Relaxed structures: Y2HfTiO7

In Y2HfTiO7, every Ti atom was replaced by Si or Ge. Each began in the structure of Y2HfTiO7, and the atoms and the lattice relaxed within its symmetry.

Y2HfSiO7 (Cm), held on the lattice of Y2HfTiO7, relaxed in PBEsol (VASP):
{"group": "Cm", "cell": {"a": 6.745, "b": 9.393, "c": 5.381, "beta": 100.3}, "sites": [["Hf", "2a", 0.2427, 0.5, 0.5941], ["O", "2a", 0.0195, 0, 0.5204], ["O", "2a", 0.1055, 0.5, 0.2332], ["O", "2a", 0.4196, 0, 0.6577], ["O", "4b", 0.2297, 0.1456, 0.2243], ["O", "4b", 0.2598, 0.3282, 0.8082], ["Si", "2a", 0.2291, 0, 0.405], ["Y", "4b", 0.0024, 0.3054, 0.0122]]}
